KAgReBr6 (P312)

This crystal was modelled from KAgOsCl6 (P312) by replacing Os by Re, then replacing Cl by Br.

Method
Structure relaxed by r2SCAN in the program VASP. Relaxed separately: the hybrid HSE06 (VASP), PBEsol (GPAW) and the machine-learned potential MACE-MPA-0.

Computing times, on virtual CPUs of a shared Intel Xeon server
Method | k-points | One run
r2SCAN (VASP) | 4×4×4 | not given
r2SCAN (GPAW) | 4×4×4 | 12 min on 8 CPUs
PBEsol (GPAW) | 4×4×4 | 3.8 min on 2 CPUs
TM (VASP) | 4×4×4 | not given
HSE06 (VASP) | 2×2×2 | not given
r2SCANh (VASP) | 3×3×2 | not given
MACE-MPA-0 | n/a | under 1 s on 1 CPU
One run is the wall time to compute the 9-atom cell from scratch, at fixed geometry with those k-points, plus any analysis of its bands, orbitals and charges, which differs between methods. Semilocal runs correct the energies, forces and stresses of HSE06 (VASP) for a coarse k-mesh, and a single run's time leaves them out.

Spin-orbit coupling is left out of the properties listed below, though the crystal holds Re. The formation energy's elemental references include the Br2 molecule. The HSE06 k-mesh is coarse, which can put its gap about 0.1 eV off. The spins were started parallel, and another order may lie lower.

Structure
Trigonal, P312 (No. 149), with a = 7.100 Å, c = 6.940 Å
Br 6l (0.6513, 0.0365, 0.289)
K 1a (0, 0, 0)
Ag 1d (1/3, 2/3, 1/2)
Re 1f (2/3, 1/3, 1/2)

K has 6 Br at 3.29 Å; Re has 6 Br at 2.52 Å; Ag has 6 Br at 2.87 Å.

Properties
Property | r2SCAN | HSE06 | PBEsol | MACE-MPA-0
Band gap (eV) | 1.33 | 2.37 | 0.56 | n/a
Formation energy (eV/atom) | −0.904 | −0.836 | −0.727 | −0.797
Spin moment per atom (μB) | 0.33 | 0.33 | 0.33 | n/a
Volume per atom (Å³) | 33.67 | 34.81 | 32.60 | 35.58
Bulk modulus (GPa) | n/a | n/a | n/a | 11
Harmonic-mean electron mass (m_e) | 1.515 | n/a | 1.138 | n/a

In r2SCAN the valence edge is mainly Br p, Ag d and Re d; the conduction edge is mainly Re d.

Stability
At 0 K, MACE-MPA-0 finds no imaginary vibration in a supercell of 72 atoms.